Relaxed structures: MgZn2

In MgZn2, one Mg atom in 8 was replaced by Sc, Ti or Hf. All runs used one cell of 24 atoms, in which the atoms and the lattice relaxed.

MgZn2 (Fd-3m), relaxed in revPBE (VASP):
{"group": "Fd-3m", "origin": 2, "cell": {"a": 7.453}, "sites": [["Mg", "8b", 0.125, 0.125, 0.625], ["Zn", "16c", 0, 0, 0]]}

Sc substituting for Mg in MgZn2 (Fd-3m), 1 in 8, relaxed in r2SCAN (VASP):
{"group": "P-43m", "cell": {"a": 7.289}, "sites": [["Mg", "3d", 0, 0, 0.5], ["Mg", "4e", 0.2483, 0.2483, 0.7517], ["Sc", "1b", 0.5, 0.5, 0.5], ["Zn", "4e", 0.1261, 0.1261, 0.1261], ["Zn", "12i", 0.1285, 0.3768, 0.3768]]}

Sc substituting for Mg in MgZn2 (Fd-3m), 1 in 8, relaxed in PBEsol (Quantum ESPRESSO):
{"group": "P-43m", "cell": {"a": 7.249}, "sites": [["Mg", "3d", 0, 0, 0.5], ["Mg", "4e", 0.2489, 0.2489, 0.7511], ["Sc", "1b", 0.5, 0.5, 0.5], ["Zn", "4e", 0.126, 0.126, 0.126], ["Zn", "12i", 0.1284, 0.3767, 0.3767]]}

Sc substituting for Mg in MgZn2 (Fd-3m), 1 in 8, relaxed in revPBE (VASP):
{"group": "P-43m", "cell": {"a": 7.459}, "sites": [["Mg", "3d", 0, 0, 0.5], ["Mg", "4e", 0.2488, 0.2488, 0.7512], ["Sc", "1b", 0.5, 0.5, 0.5], ["Zn", "4e", 0.126, 0.126, 0.126], ["Zn", "12i", 0.1286, 0.3767, 0.3767]]}

Ti substituting for Mg in MgZn2 (Fd-3m), 1 in 8, relaxed in r2SCAN (VASP):
{"group": "P-43m", "cell": {"a": 7.246}, "sites": [["Mg", "3d", 0, 0, 0.5], ["Mg", "4e", 0.2526, 0.2526, 0.7474], ["Ti", "1b", 0.5, 0.5, 0.5], ["Zn", "4e", 0.1264, 0.1264, 0.1264], ["Zn", "12i", 0.132, 0.3786, 0.3786]]}

Ti substituting for Mg in MgZn2 (Fd-3m), 1 in 8, relaxed in PBEsol (Quantum ESPRESSO):
{"group": "P-43m", "cell": {"a": 7.208}, "sites": [["Mg", "3d", 0, 0, 0.5], ["Mg", "4e", 0.2528, 0.2528, 0.7472], ["Ti", "1b", 0.5, 0.5, 0.5], ["Zn", "4e", 0.1265, 0.1265, 0.1265], ["Zn", "12i", 0.132, 0.3785, 0.3785]]}

Ti substituting for Mg in MgZn2 (Fd-3m), 1 in 8, relaxed in revPBE (VASP):
{"group": "P-43m", "cell": {"a": 7.413}, "sites": [["Mg", "3d", 0, 0, 0.5], ["Mg", "4e", 0.2531, 0.2531, 0.7469], ["Ti", "1b", 0.5, 0.5, 0.5], ["Zn", "4e", 0.1265, 0.1265, 0.1265], ["Zn", "12i", 0.1322, 0.3786, 0.3786]]}

Hf substituting for Mg in MgZn2 (Fd-3m), 1 in 8, relaxed in r2SCAN (VASP):
{"group": "P-43m", "cell": {"a": 7.277}, "sites": [["Hf", "1b", 0.5, 0.5, 0.5], ["Mg", "3d", 0, 0, 0.5], ["Mg", "4e", 0.2497, 0.2497, 0.7503], ["Zn", "4e", 0.1265, 0.1265, 0.1265], ["Zn", "12i", 0.1306, 0.378, 0.378]]}

Hf substituting for Mg in MgZn2 (Fd-3m), 1 in 8, relaxed in PBEsol (Quantum ESPRESSO):
{"group": "P-43m", "cell": {"a": 7.241}, "sites": [["Hf", "1b", 0.5, 0.5, 0.5], ["Mg", "3d", 0, 0, 0.5], ["Mg", "4e", 0.25, 0.25, 0.75], ["Zn", "4e", 0.1265, 0.1265, 0.1265], ["Zn", "12i", 0.1305, 0.3779, 0.3779]]}

Hf substituting for Mg in MgZn2 (Fd-3m), 1 in 8, relaxed in revPBE (VASP):
{"group": "P-43m", "cell": {"a": 7.447}, "sites": [["Hf", "1b", 0.5, 0.5, 0.5], ["Mg", "3d", 0, 0, 0.5], ["Mg", "4e", 0.2503, 0.2503, 0.7497], ["Zn", "4e", 0.1265, 0.1265, 0.1265], ["Zn", "12i", 0.131, 0.378, 0.378]]}
